Relaxed structures: C6Al2Cl10N2S4

A uniaxial stress strained C6Al2Cl10N2S4 along [001]. Positive strain is tensile. The atoms and the rest of the lattice relaxed, so that the only stress is the imposed one.

C6Al2Cl10N2S4 (P-1), relaxed in r2SCAN+D4 (our DFT code):
{"group": "P-1", "cell": {"a": 7.026, "b": 7.186, "c": 11.4, "alpha": 105.74, "beta": 101.83, "gamma": 99.18}, "sites": [["Al", "2i", 0.2992, 0.797, 0.1899], ["C", "2i", 0.0155, 0.6159, 0.6227], ["C", "2i", 0.1538, 0.398, 0.4694], ["C", "2i", 0.1698, 0.515, 0.5939], ["Cl", "2i", 0.0603, 0.7932, 0.2798], ["Cl", "2i", 0.2588, 0.9728, 0.063], ["Cl", "2i", 0.289, 0.4997, 0.0801], ["Cl", "2i", 0.3321, 0.2769, 0.4338], ["Cl", "2i", 0.4184, 0.0591, 0.6766], ["N", "2i", 0.3252, 0.5356, 0.6905], ["S", "2i", 0.057, 0.7497, 0.7785], ["S", "2i", 0.3199, 0.6657, 0.8238]]}

C6Al2Cl10N2S4 (P-1), -2% uniaxial strain along [001], relaxed in HSE06+D3 (VASP):
{"group": "P-1", "cell": {"a": 7.285, "b": 7.347, "c": 11.102, "alpha": 101.01, "beta": 103.86, "gamma": 98.94}, "sites": [["Al", "2i", 0.1998, 0.6991, 0.8079], ["C", "2i", 0.3853, 0.9831, 0.3772], ["C", "2i", 0.4023, 0.1486, 0.467], ["C", "2i", 0.4819, 0.8352, 0.4085], ["Cl", "2i", 0.0288, 0.7407, 0.9421], ["Cl", "2i", 0.0638, 0.4309, 0.6786], ["Cl", "2i", 0.1991, 0.9247, 0.7115], ["Cl", "2i", 0.2893, 0.3205, 0.4293], ["Cl", "2i", 0.4897, 0.7068, 0.9129], ["N", "2i", 0.4574, 0.684, 0.3127], ["S", "2i", 0.2535, 0.939, 0.2217], ["S", "2i", 0.3293, 0.6872, 0.1807]]}

C6Al2Cl10N2S4 (P-1), -2% uniaxial strain along [001], relaxed in rVV10 (our DFT code):
{"group": "P-1", "cell": {"a": 7.012, "b": 7.117, "c": 11.198, "alpha": 104.7, "beta": 101.53, "gamma": 98.15}, "sites": [["Al", "2i", 0.3014, 0.7987, 0.1925], ["C", "2i", 0.0155, 0.6179, 0.6241], ["C", "2i", 0.1564, 0.3978, 0.4684], ["C", "2i", 0.1728, 0.5162, 0.5943], ["Cl", "2i", 0.0639, 0.7997, 0.2887], ["Cl", "2i", 0.2598, 0.9828, 0.0632], ["Cl", "2i", 0.2842, 0.4982, 0.0778], ["Cl", "2i", 0.3399, 0.2766, 0.4312], ["Cl", "2i", 0.4119, 0.0669, 0.6779], ["N", "2i", 0.3311, 0.5363, 0.6909], ["S", "2i", 0.0559, 0.7541, 0.7817], ["S", "2i", 0.3263, 0.6682, 0.827]]}

C6Al2Cl10N2S4 (P-1), -2% uniaxial strain along [001], relaxed in r2SCAN+D3(BJ) (our DFT code):
{"group": "P-1", "cell": {"a": 7.087, "b": 7.142, "c": 11.176, "alpha": 104.77, "beta": 101.22, "gamma": 98.74}, "sites": [["Al", "2i", 0.3006, 0.7993, 0.1924], ["C", "2i", 0.0159, 0.6166, 0.6236], ["C", "2i", 0.1536, 0.3989, 0.4676], ["C", "2i", 0.1699, 0.5163, 0.5932], ["Cl", "2i", 0.0655, 0.7978, 0.2869], ["Cl", "2i", 0.2592, 0.9776, 0.0626], ["Cl", "2i", 0.2895, 0.5021, 0.0824], ["Cl", "2i", 0.3324, 0.28, 0.43], ["Cl", "2i", 0.4197, 0.0628, 0.6774], ["N", "2i", 0.3249, 0.5372, 0.6893], ["S", "2i", 0.0577, 0.7508, 0.7805], ["S", "2i", 0.3201, 0.6678, 0.8239]]}

C6Al2Cl10N2S4 (P-1), -2% uniaxial strain along [001], relaxed in r2SCAN+D4 (our DFT code):
{"group": "P-1", "cell": {"a": 7.122, "b": 7.152, "c": 11.156, "alpha": 104.47, "beta": 101.13, "gamma": 98.74}, "sites": [["Al", "2i", 0.3009, 0.8011, 0.1926], ["C", "2i", 0.0159, 0.616, 0.6235], ["C", "2i", 0.1529, 0.3995, 0.4675], ["C", "2i", 0.1692, 0.5162, 0.5928], ["Cl", "2i", 0.0665, 0.7991, 0.2872], ["Cl", "2i", 0.2596, 0.9783, 0.0617], ["Cl", "2i", 0.2912, 0.5047, 0.084], ["Cl", "2i", 0.331, 0.2814, 0.4295], ["Cl", "2i", 0.4214, 0.0615, 0.6773], ["N", "2i", 0.3236, 0.5372, 0.6887], ["S", "2i", 0.0576, 0.7496, 0.7801], ["S", "2i", 0.3191, 0.6673, 0.8231]]}

C6Al2Cl10N2S4 (P-1), -1% uniaxial strain along [001], relaxed in HSE06+D3 (VASP):
{"group": "P-1", "cell": {"a": 7.303, "b": 7.305, "c": 11.214, "alpha": 104.75, "beta": 101.35, "gamma": 99.07}, "sites": [["Al", "2i", 0.3019, 0.7968, 0.192], ["C", "2i", 0.0172, 0.6152, 0.6229], ["C", "2i", 0.1488, 0.4014, 0.4676], ["C", "2i", 0.1654, 0.5178, 0.592], ["Cl", "2i", 0.0756, 0.7967, 0.2874], ["Cl", "2i", 0.2589, 0.9675, 0.0605], ["Cl", "2i", 0.2931, 0.5063, 0.0851], ["Cl", "2i", 0.3208, 0.2869, 0.4305], ["Cl", "2i", 0.4268, 0.064, 0.678], ["N", "2i", 0.3171, 0.5421, 0.6883], ["S", "2i", 0.0615, 0.7473, 0.7784], ["S", "2i", 0.3139, 0.6704, 0.8203]]}

C6Al2Cl10N2S4 (P-1), -1% uniaxial strain along [001], relaxed in rVV10 (our DFT code):
{"group": "P-1", "cell": {"a": 6.97, "b": 7.132, "c": 11.312, "alpha": 105.41, "beta": 101.86, "gamma": 98.3}, "sites": [["Al", "2i", 0.3015, 0.7963, 0.1918], ["C", "2i", 0.0152, 0.618, 0.6239], ["C", "2i", 0.1569, 0.3972, 0.4692], ["C", "2i", 0.173, 0.5158, 0.5949], ["Cl", "2i", 0.0626, 0.7968, 0.2863], ["Cl", "2i", 0.2594, 0.9797, 0.0645], ["Cl", "2i", 0.2834, 0.4951, 0.0759], ["Cl", "2i", 0.3408, 0.2747, 0.4331], ["Cl", "2i", 0.4092, 0.066, 0.6773], ["N", "2i", 0.3318, 0.536, 0.6919], ["S", "2i", 0.0554, 0.7544, 0.7812], ["S", "2i", 0.3265, 0.668, 0.8275]]}

C6Al2Cl10N2S4 (P-1), -1% uniaxial strain along [001], relaxed in r2SCAN+D3(BJ) (our DFT code):
{"group": "P-1", "cell": {"a": 7.042, "b": 7.159, "c": 11.289, "alpha": 105.42, "beta": 101.57, "gamma": 98.91}, "sites": [["Al", "2i", 0.3, 0.797, 0.1913], ["C", "2i", 0.0159, 0.6168, 0.6233], ["C", "2i", 0.1541, 0.3982, 0.4686], ["C", "2i", 0.1704, 0.5159, 0.5938], ["Cl", "2i", 0.0632, 0.7945, 0.284], ["Cl", "2i", 0.2585, 0.9748, 0.0637], ["Cl", "2i", 0.2882, 0.4994, 0.0803], ["Cl", "2i", 0.333, 0.2778, 0.432], ["Cl", "2i", 0.4178, 0.0622, 0.677], ["N", "2i", 0.3259, 0.5368, 0.6902], ["S", "2i", 0.0577, 0.7512, 0.7799], ["S", "2i", 0.3209, 0.6674, 0.8243]]}

C6Al2Cl10N2S4 (P-1), -1% uniaxial strain along [001], relaxed in r2SCAN+D4 (our DFT code):
{"group": "P-1", "cell": {"a": 7.075, "b": 7.169, "c": 11.269, "alpha": 105.1, "beta": 101.43, "gamma": 98.99}, "sites": [["Al", "2i", 0.2998, 0.799, 0.1914], ["C", "2i", 0.0159, 0.616, 0.6232], ["C", "2i", 0.1533, 0.3987, 0.4683], ["C", "2i", 0.1695, 0.5156, 0.5933], ["Cl", "2i", 0.0628, 0.7961, 0.2835], ["Cl", "2i", 0.2592, 0.9756, 0.0625], ["Cl", "2i", 0.29, 0.5022, 0.0822], ["Cl", "2i", 0.3314, 0.2791, 0.4314], ["Cl", "2i", 0.4205, 0.0603, 0.6766], ["N", "2i", 0.3244, 0.5364, 0.6895], ["S", "2i", 0.0576, 0.7498, 0.7795], ["S", "2i", 0.3196, 0.6666, 0.8235]]}

C6Al2Cl10N2S4 (P-1), +1% uniaxial strain along [001], relaxed in HSE06+D3 (VASP):
{"group": "P-1", "cell": {"a": 7.197, "b": 7.338, "c": 11.44, "alpha": 105.75, "beta": 102.02, "gamma": 99.55}, "sites": [["Al", "2i", 0.3006, 0.7962, 0.1898], ["C", "2i", 0.0167, 0.6146, 0.6222], ["C", "2i", 0.1495, 0.3997, 0.4696], ["C", "2i", 0.1657, 0.5153, 0.5932], ["Cl", "2i", 0.0677, 0.7929, 0.2793], ["Cl", "2i", 0.2597, 0.9643, 0.0611], ["Cl", "2i", 0.2931, 0.5047, 0.0834], ["Cl", "2i", 0.3218, 0.2821, 0.4351], ["Cl", "2i", 0.4239, 0.0575, 0.6762], ["N", "2i", 0.3182, 0.5385, 0.6902], ["S", "2i", 0.0611, 0.746, 0.7769], ["S", "2i", 0.3146, 0.6662, 0.8211]]}

C6Al2Cl10N2S4 (P-1), +1% uniaxial strain along [001], relaxed in rVV10 (our DFT code):
{"group": "P-1", "cell": {"a": 6.902, "b": 7.147, "c": 11.54, "alpha": 106.41, "beta": 102.5, "gamma": 98.55}, "sites": [["Al", "2i", 0.3001, 0.7931, 0.1886], ["C", "2i", 0.0143, 0.6177, 0.6229], ["C", "2i", 0.1578, 0.396, 0.471], ["C", "2i", 0.1732, 0.5147, 0.5956], ["Cl", "2i", 0.0576, 0.7922, 0.279], ["Cl", "2i", 0.2585, 0.9749, 0.0644], ["Cl", "2i", 0.2823, 0.4905, 0.0728], ["Cl", "2i", 0.3421, 0.2713, 0.4369], ["Cl", "2i", 0.4074, 0.0639, 0.6774], ["N", "2i", 0.3326, 0.5348, 0.693], ["S", "2i", 0.0537, 0.7539, 0.7792], ["S", "2i", 0.3263, 0.6665, 0.8273]]}

C6Al2Cl10N2S4 (P-1), +1% uniaxial strain along [001], relaxed in r2SCAN+D3(BJ) (our DFT code):
{"group": "P-1", "cell": {"a": 6.96, "b": 7.181, "c": 11.518, "alpha": 106.52, "beta": 102.26, "gamma": 99.08}, "sites": [["Al", "2i", 0.2994, 0.7938, 0.1887], ["C", "2i", 0.015, 0.6165, 0.6225], ["C", "2i", 0.1553, 0.397, 0.4704], ["C", "2i", 0.1709, 0.5148, 0.5947], ["Cl", "2i", 0.0599, 0.7899, 0.2781], ["Cl", "2i", 0.2569, 0.9694, 0.0639], ["Cl", "2i", 0.2874, 0.4951, 0.0774], ["Cl", "2i", 0.335, 0.2744, 0.4358], ["Cl", "2i", 0.4135, 0.0602, 0.6775], ["N", "2i", 0.3271, 0.5355, 0.6918], ["S", "2i", 0.0559, 0.7507, 0.7781], ["S", "2i", 0.321, 0.6659, 0.8246]]}

C6Al2Cl10N2S4 (P-1), +1% uniaxial strain along [001], relaxed in r2SCAN+D4 (our DFT code):
{"group": "P-1", "cell": {"a": 6.994, "b": 7.193, "c": 11.497, "alpha": 106.29, "beta": 102.15, "gamma": 99.15}, "sites": [["Al", "2i", 0.2994, 0.7948, 0.189], ["C", "2i", 0.0151, 0.6161, 0.6225], ["C", "2i", 0.1545, 0.3975, 0.4701], ["C", "2i", 0.1701, 0.5148, 0.5943], ["Cl", "2i", 0.0606, 0.7912, 0.2785], ["Cl", "2i", 0.2575, 0.9701, 0.0637], ["Cl", "2i", 0.2883, 0.4968, 0.0786], ["Cl", "2i", 0.3334, 0.2756, 0.4353], ["Cl", "2i", 0.4157, 0.0592, 0.6772], ["N", "2i", 0.3258, 0.5354, 0.6911], ["S", "2i", 0.0562, 0.7499, 0.778], ["S", "2i", 0.3201, 0.6655, 0.824]]}

C6Al2Cl10N2S4 (P-1), +2% uniaxial strain along [001], relaxed in HSE06+D3 (VASP):
{"group": "P-1", "cell": {"a": 7.169, "b": 7.341, "c": 11.553, "alpha": 106.21, "beta": 102.32, "gamma": 99.7}, "sites": [["Al", "2i", 0.3005, 0.7942, 0.1889], ["C", "2i", 0.0168, 0.6143, 0.6218], ["C", "2i", 0.1496, 0.3991, 0.47], ["C", "2i", 0.166, 0.5149, 0.5933], ["Cl", "2i", 0.0659, 0.7908, 0.2761], ["Cl", "2i", 0.2601, 0.961, 0.0611], ["Cl", "2i", 0.2933, 0.5021, 0.0831], ["Cl", "2i", 0.3218, 0.2807, 0.436], ["Cl", "2i", 0.423, 0.0565, 0.6755], ["N", "2i", 0.3188, 0.5373, 0.6902], ["S", "2i", 0.0615, 0.7453, 0.7762], ["S", "2i", 0.3153, 0.6649, 0.8206]]}

C6Al2Cl10N2S4 (P-1), +2% uniaxial strain along [001], relaxed in rVV10 (our DFT code):
{"group": "P-1", "cell": {"a": 6.87, "b": 7.157, "c": 11.628, "alpha": 103.58, "beta": 106.0, "gamma": 98.59}, "sites": [["Al", "2i", 0.1125, 0.6029, 0.8123], ["C", "2i", 0.3135, 0.0764, 0.4718], ["C", "2i", 0.3914, 0.9954, 0.3775], ["C", "2i", 0.4226, 0.0815, 0.596], ["Cl", "2i", 0.0958, 0.169, 0.4388], ["Cl", "2i", 0.1929, 0.9067, 0.935], ["Cl", "2i", 0.211, 0.416, 0.9286], ["Cl", "2i", 0.2197, 0.487, 0.2767], ["Cl", "2i", 0.2723, 0.6141, 0.6773], ["N", "2i", 0.3605, 0.159, 0.6937], ["S", "2i", 0.2747, 0.9759, 0.2217], ["S", "2i", 0.4991, 0.8392, 0.1726]]}

C6Al2Cl10N2S4 (P-1), +2% uniaxial strain along [001], relaxed in r2SCAN+D3(BJ) (our DFT code):
{"group": "P-1", "cell": {"a": 6.929, "b": 7.193, "c": 11.617, "alpha": 103.37, "beta": 106.22, "gamma": 99.12}, "sites": [["Al", "2i", 0.1124, 0.6039, 0.8122], ["C", "2i", 0.3155, 0.0748, 0.4713], ["C", "2i", 0.3924, 0.9945, 0.3779], ["C", "2i", 0.4243, 0.0807, 0.5951], ["Cl", "2i", 0.102, 0.165, 0.438], ["Cl", "2i", 0.1922, 0.9021, 0.9352], ["Cl", "2i", 0.2112, 0.4163, 0.9242], ["Cl", "2i", 0.2159, 0.4885, 0.2764], ["Cl", "2i", 0.267, 0.6183, 0.6776], ["N", "2i", 0.365, 0.1573, 0.6924], ["S", "2i", 0.278, 0.9736, 0.2228], ["S", "2i", 0.4962, 0.8409, 0.1754]]}

C6Al2Cl10N2S4 (P-1), +2% uniaxial strain along [001], relaxed in r2SCAN+D4 (our DFT code):
{"group": "P-1", "cell": {"a": 6.957, "b": 7.201, "c": 11.61, "alpha": 106.7, "beta": 102.46, "gamma": 99.28}, "sites": [["Al", "2i", 0.299, 0.7938, 0.1877], ["C", "2i", 0.0147, 0.6158, 0.6219], ["C", "2i", 0.1548, 0.3969, 0.471], ["C", "2i", 0.1702, 0.514, 0.5946], ["Cl", "2i", 0.0578, 0.7896, 0.2749], ["Cl", "2i", 0.258, 0.968, 0.0635], ["Cl", "2i", 0.2882, 0.4951, 0.0778], ["Cl", "2i", 0.3339, 0.2738, 0.4372], ["Cl", "2i", 0.4145, 0.0575, 0.6769], ["N", "2i", 0.3262, 0.5344, 0.6916], ["S", "2i", 0.0556, 0.7495, 0.7768], ["S", "2i", 0.3201, 0.6644, 0.8237]]}

C6Al2Cl10N2S4 (P-1), +2% uniaxial strain along [001], other dimensions held, relaxed in HSE06+D3 (VASP):
{"group": "P-1", "cell": {"a": 7.254, "b": 7.341, "c": 11.554, "alpha": 105.4, "beta": 101.85, "gamma": 99.48}, "sites": [["Al", "2i", 0.2988, 0.7954, 0.1865], ["C", "2i", 0.0159, 0.613, 0.6207], ["C", "2i", 0.1484, 0.3997, 0.4698], ["C", "2i", 0.1638, 0.5141, 0.592], ["Cl", "2i", 0.0657, 0.7937, 0.2739], ["Cl", "2i", 0.2594, 0.9594, 0.0562], ["Cl", "2i", 0.2956, 0.5043, 0.086], ["Cl", "2i", 0.3193, 0.282, 0.4355], ["Cl", "2i", 0.4309, 0.0575, 0.6795], ["N", "2i", 0.3145, 0.5357, 0.6875], ["S", "2i", 0.0592, 0.7426, 0.7737], ["S", "2i", 0.3106, 0.6623, 0.8168]]}

C6Al2Cl10N2S4 (P-1), +2% uniaxial strain along [001], other dimensions held, relaxed in rVV10 (our DFT code):
{"group": "P-1", "cell": {"a": 6.944, "b": 7.146, "c": 11.655, "alpha": 106.09, "beta": 102.39, "gamma": 98.35}, "sites": [["Al", "2i", 0.2987, 0.7936, 0.1855], ["C", "2i", 0.013, 0.6162, 0.6215], ["C", "2i", 0.1573, 0.3961, 0.4714], ["C", "2i", 0.1715, 0.5133, 0.5945], ["Cl", "2i", 0.0549, 0.7941, 0.2734], ["Cl", "2i", 0.2597, 0.9728, 0.0604], ["Cl", "2i", 0.2857, 0.4911, 0.0749], ["Cl", "2i", 0.3407, 0.2711, 0.4379], ["Cl", "2i", 0.4133, 0.0639, 0.6802], ["N", "2i", 0.3294, 0.5324, 0.6907], ["S", "2i", 0.0513, 0.7509, 0.776], ["S", "2i", 0.3226, 0.6631, 0.8234]]}

C6Al2Cl10N2S4 (P-1), +2% uniaxial strain along [001], other dimensions held, relaxed in r2SCAN+D3(BJ) (our DFT code):
{"group": "P-1", "cell": {"a": 7.004, "b": 7.181, "c": 11.632, "alpha": 106.25, "beta": 102.16, "gamma": 98.88}, "sites": [["Al", "2i", 0.2985, 0.794, 0.1859], ["C", "2i", 0.0137, 0.6151, 0.6212], ["C", "2i", 0.1546, 0.397, 0.4707], ["C", "2i", 0.1689, 0.5133, 0.5936], ["Cl", "2i", 0.0584, 0.7917, 0.2734], ["Cl", "2i", 0.2582, 0.967, 0.0604], ["Cl", "2i", 0.2902, 0.495, 0.0794], ["Cl", "2i", 0.3336, 0.2742, 0.4368], ["Cl", "2i", 0.4191, 0.0597, 0.6802], ["N", "2i", 0.3237, 0.5328, 0.6894], ["S", "2i", 0.0537, 0.7478, 0.775], ["S", "2i", 0.317, 0.6623, 0.8207]]}

C6Al2Cl10N2S4 (P-1), +2% uniaxial strain along [001], other dimensions held, relaxed in r2SCAN+D4 (our DFT code):
{"group": "P-1", "cell": {"a": 7.039, "b": 7.193, "c": 11.611, "alpha": 105.99, "beta": 102.01, "gamma": 98.99}, "sites": [["Al", "2i", 0.2979, 0.7953, 0.1862], ["C", "2i", 0.0141, 0.6147, 0.6211], ["C", "2i", 0.1536, 0.3975, 0.4703], ["C", "2i", 0.1683, 0.5132, 0.5931], ["Cl", "2i", 0.0577, 0.7926, 0.2731], ["Cl", "2i", 0.2588, 0.9673, 0.0598], ["Cl", "2i", 0.2915, 0.4972, 0.0812], ["Cl", "2i", 0.3315, 0.2752, 0.436], ["Cl", "2i", 0.4221, 0.0585, 0.6795], ["N", "2i", 0.3225, 0.5328, 0.6886], ["S", "2i", 0.0544, 0.747, 0.7748], ["S", "2i", 0.3165, 0.6619, 0.8199]]}
